Relaxed structures: InGa2P3

Films of InGa2P3 with (100) faces were cut to different thicknesses. Each has the bulk's composition, and bare surfaces. Indices refer to the conventional cell of the ordered crystal (C2/m). The in-plane lattice was held at the bulk's, and all atoms relaxed.

InGa2P3 (C2/m), relaxed in HSE06:
{"group": "C2/m", "cell": {"a": 13.344, "b": 3.94, "c": 11.278, "beta": 115.98}, "sites": [["Ga", "4i", 0.0679, 0, 0.8513], ["Ga", "4i", 0.0833, 0.5, 0.4752], ["In", "4i", 0.2473, 0, 0.8111], ["P", "4i", 0.0699, 0.5, 0.9737], ["P", "4i", 0.0918, 0, 0.3562], ["P", "4i", 0.2449, 0, 0.3277]]}

The (100) surface of InGa2P3 (C2/m), 6.0 Å film, relaxed in HSE06:
12
Lattice="11.2873 0 0 0 3.9415 0 0 0 17.3504" pbc="T T F"
P 0.036 1.971 6.23
Ga 1.235 0 6.722
P 8.174 0 7.153
Ga 6.928 1.971 7.514
P 4.806 1.971 8.354
In 3.186 0 8.514
In 11.029 1.971 8.836
P 9.409 0 8.996
Ga 7.287 0 9.836
P 6.041 1.971 10.197
Ga 1.692 1.971 10.629
P 2.891 0 11.12

The (100) surface of InGa2P3 (C2/m), 6.0 Å film, relaxed in PBEsol:
12
Lattice="11.214 0 0 0 3.9175 0 0 0 17.3504" pbc="T T F"
P 10.925 1.959 6.486
Ga 0.97 0 6.834
P 8.357 0 7.293
Ga 7.061 1.959 7.562
P 4.81 1.959 8.048
In 3.18 0 8.241
In 10.942 1.959 9.11
P 9.312 0 9.303
Ga 7.061 0 9.789
P 5.765 1.959 10.057
Ga 1.939 1.959 10.517
P 3.198 0 10.864

The (100) surface of InGa2P3 (C2/m), 6.0 Å film, relaxed in r2SCAN:
12
Lattice="11.2656 0 0 0 3.9315 0 0 0 17.3504" pbc="T T F"
P 0.048 1.966 6.212
Ga 1.236 0 6.713
P 8.142 0 7.152
Ga 6.9 1.966 7.518
P 4.786 1.966 8.367
In 3.159 0 8.523
In 11.029 1.966 8.828
P 9.401 0 8.984
Ga 7.288 0 9.832
P 6.045 1.966 10.198
Ga 1.686 1.966 10.637
P 2.873 0 11.138

The (100) surface of InGa2P3 (C2/m), 11.9 Å film, relaxed in HSE06:
24
Lattice="11.2873 0 0 0 3.9415 0 0 0 23.3159" pbc="T T F"
P 0.41 1.971 6.172
P 8.026 0 6.596
Ga 1.555 0 6.784
Ga 6.918 1.971 7.236
In 3.546 0 8.551
P 9.039 0 8.594
In 10.706 1.971 8.552
P 5.172 1.971 8.79
P 6.4 1.971 10.632
Ga 7.809 0 10.658
P 2.241 0 10.801
Ga 0.865 1.971 10.758
P 3.614 0 12.515
Ga 4.989 1.971 12.558
Ga 9.333 0 12.658
P 10.742 1.971 12.684
P 0.683 1.971 14.526
P 8.103 0 14.722
In 2.309 0 14.765
In 6.436 1.971 14.763
Ga 10.224 1.971 16.079
Ga 4.3 0 16.532
P 9.116 0 16.72
P 5.445 1.971 17.144

The (100) surface of InGa2P3 (C2/m), 11.9 Å film, relaxed in PBEsol:
24
Lattice="11.214 0 0 0 3.9175 0 0 0 23.3159" pbc="T T F"
P 0.333 1.959 6.202
P 8.036 0 6.597
Ga 1.481 0 6.832
Ga 6.922 1.959 7.253
In 3.513 0 8.535
P 8.979 0 8.632
In 10.642 1.959 8.608
P 5.144 1.959 8.771
P 6.351 1.959 10.637
Ga 7.747 0 10.677
P 2.231 0 10.791
Ga 0.874 1.959 10.777
P 3.586 0 12.525
Ga 4.943 1.959 12.539
Ga 9.284 0 12.639
P 10.68 1.959 12.678
P 0.672 1.959 14.545
P 8.052 0 14.684
In 6.389 1.959 14.708
In 2.304 0 14.781
Ga 10.109 1.959 16.063
Ga 4.336 0 16.483
P 8.995 0 16.719
P 5.484 1.959 17.114

The (100) surface of InGa2P3 (C2/m), 11.9 Å film, relaxed in r2SCAN:
24
Lattice="11.2656 0 0 0 3.9315 0 0 0 23.3159" pbc="T T F"
P 0.4 1.966 6.182
P 8.015 0 6.595
Ga 1.541 0 6.79
Ga 6.906 1.966 7.233
In 3.538 0 8.538
P 9.012 0 8.606
In 10.687 1.966 8.571
P 5.17 1.966 8.791
P 6.391 1.966 10.644
Ga 7.793 0 10.67
P 2.234 0 10.797
Ga 0.866 1.966 10.764
P 3.609 0 12.518
Ga 9.316 0 12.646
Ga 4.977 1.966 12.552
P 10.718 1.966 12.672
P 0.674 1.966 14.525
P 8.097 0 14.71
In 6.422 1.966 14.745
In 2.306 0 14.778
Ga 10.203 1.966 16.082
Ga 4.302 0 16.526
P 9.094 0 16.721
P 5.444 1.966 17.134

The (100) surface of InGa2P3 (C2/m), 17.9 Å film, relaxed in HSE06:
36
Lattice="11.2873 0 0 0 3.9415 0 0 0 29.2814" pbc="T T F"
P 0.394 1.971 6.168
P 8.042 0 6.586
Ga 1.542 0 6.767
Ga 6.928 1.971 7.216
In 3.539 0 8.525
P 9.049 0 8.586
In 10.713 1.971 8.562
P 5.169 1.971 8.755
Ga 7.819 0 10.646
P 6.406 1.971 10.592
P 2.235 0 10.782
Ga 0.853 1.971 10.785
P 3.625 0 12.478
Ga 4.988 1.971 12.499
Ga 9.351 0 12.645
P 10.74 1.971 12.721
P 0.651 1.971 14.572
In 6.524 1.971 14.625
In 2.258 0 14.657
P 8.131 0 14.71
P 9.33 0 16.561
Ga 10.718 1.971 16.636
Ga 3.794 0 16.782
P 5.157 1.971 16.804
Ga 7.93 0 18.496
P 6.547 1.971 18.5
Ga 0.963 1.971 18.635
P 2.376 0 18.69
P 3.613 0 20.526
In 9.356 0 20.72
P 11.021 1.971 20.695
In 5.244 1.971 20.756
Ga 1.854 0 22.066
Ga 7.24 1.971 22.514
P 0.74 1.971 22.695
P 8.389 0 23.113

The (100) surface of InGa2P3 (C2/m), 17.9 Å film, relaxed in PBEsol:
36
Lattice="11.214 0 0 0 3.9175 0 0 0 29.2814" pbc="T T F"
P 0.318 1.959 6.213
P 8.053 0 6.607
Ga 1.469 0 6.832
Ga 6.933 1.959 7.253
In 3.504 0 8.527
P 8.993 0 8.641
In 10.654 1.959 8.63
P 5.14 1.959 8.754
P 6.36 1.959 10.612
Ga 7.755 0 10.677
P 2.228 0 10.794
Ga 0.863 1.959 10.818
P 3.609 0 12.504
Ga 4.958 1.959 12.509
Ga 9.289 0 12.64
P 10.666 1.959 12.72
P 0.639 1.959 14.584
In 6.483 1.959 14.614
In 2.242 0 14.668
P 8.086 0 14.697
P 9.273 0 16.561
Ga 10.65 1.959 16.641
Ga 3.767 0 16.772
P 5.116 1.959 16.778
Ga 7.862 0 18.463
P 6.497 1.959 18.488
Ga 0.97 1.959 18.604
P 2.366 0 18.67
P 3.586 0 20.527
P 10.947 1.959 20.64
In 9.286 0 20.651
In 5.221 1.959 20.755
Ga 1.792 0 22.029
Ga 7.256 1.959 22.449
P 0.672 1.959 22.675
P 8.407 0 23.069

The (100) surface of InGa2P3 (C2/m), 17.9 Å film, relaxed in r2SCAN:
36
Lattice="11.2656 0 0 0 3.9315 0 0 0 29.2814" pbc="T T F"
P 0.385 1.966 6.184
P 8.031 0 6.59
Ga 1.53 0 6.777
Ga 6.916 1.966 7.218
In 3.532 0 8.514
P 9.022 0 8.602
In 10.693 1.966 8.584
P 5.168 1.966 8.763
P 6.401 1.966 10.609
Ga 7.805 0 10.663
P 2.226 0 10.779
Ga 0.851 1.966 10.795
P 3.621 0 12.478
Ga 4.978 1.966 12.5
Ga 9.333 0 12.642
P 10.717 1.966 12.718
P 0.645 1.966 14.578
In 6.505 1.966 14.618
In 2.26 0 14.664
P 8.12 0 14.703
P 9.314 0 16.564
Ga 10.698 1.966 16.639
Ga 3.787 0 16.782
P 5.144 1.966 16.803
Ga 7.914 0 18.487
P 6.54 1.966 18.502
Ga 0.96 1.966 18.618
P 2.365 0 18.672
P 3.597 0 20.519
In 9.338 0 20.697
P 11.009 1.966 20.679
In 5.233 1.966 20.767
Ga 1.849 0 22.064
Ga 7.235 1.966 22.504
P 0.735 1.966 22.691
P 8.38 0 23.098
